Li2CdSi (Fm-3m)

This crystal was derived from Li2CdGe (Fm-3m) by replacing Ge by Si.

We optimised the atoms and lattice with plane-wave PBEsol in VASP, keeping the symmetry. For comparison we relaxed it with the machine-learned potential SevenNet-0, r2SCAN (GPAW) and rVV10 (Quantum ESPRESSO).

Computing times, on virtual CPUs of a shared Intel Xeon server
Method | k-points | One run
PBEsol (VASP) | 9×9×9 | not given
rVV10 (Quantum ESPRESSO) | 9×9×9 | 47 s on 1 CPU
r2SCAN (GPAW) | 9×9×9 | not given
SevenNet-0 | n/a | under 1 s on 1 CPU
One run is the wall time to compute the 4-atom cell from scratch, at fixed geometry with those k-points, plus any analysis of its bands, orbitals and charges, which differs between methods.

A machine-learned potential finds that this structure, once disturbed, distorts and gains at least 29 meV per atom. The Fermi velocity is from interpolated bands, which at times puts it 10 to 20% too low. The density of states is a broadened average over interpolated bands, and can be 20% or more from the value at the Fermi level itself.

Property | PBEsol | SevenNet-0 | r2SCAN | rVV10
Formation energy (eV/atom) | −0.162 | −0.137 | n/a | −0.119
Volume per atom (Å³) | 15.31 | 15.87 | 15.77 | 16.25
Bulk modulus (GPa) | 49 | n/a | 45 | 41
Density of states at E_F (states/eV per atom) | 0.33 | n/a | 0.32 | 0.35
Shear modulus (GPa) | 20 | n/a | 18 | 16
Highest phonon at Γ (cm⁻¹) | 363 | 310 | n/a | n/a
Mean Fermi velocity (10⁵ m/s) | 8.2 | n/a | 8.1 | 8.0

It has no band gap in PBEsol.

At 0 K, PBEsol finds no imaginary vibration at the zone centre, though SevenNet-0 finds almost no stiffness against one strain.

The crystal is cubic (Fm-3m). Its primitive cell in extended XYZ format, in Å:
4
Lattice="0 3.1285 3.1285 3.1285 0 3.1285 3.1285 3.1285 0" pbc="T T T"
Li 4.693 4.693 4.693
Li 1.564 1.564 1.564
Si 3.128 3.128 3.128
Cd 0 0 0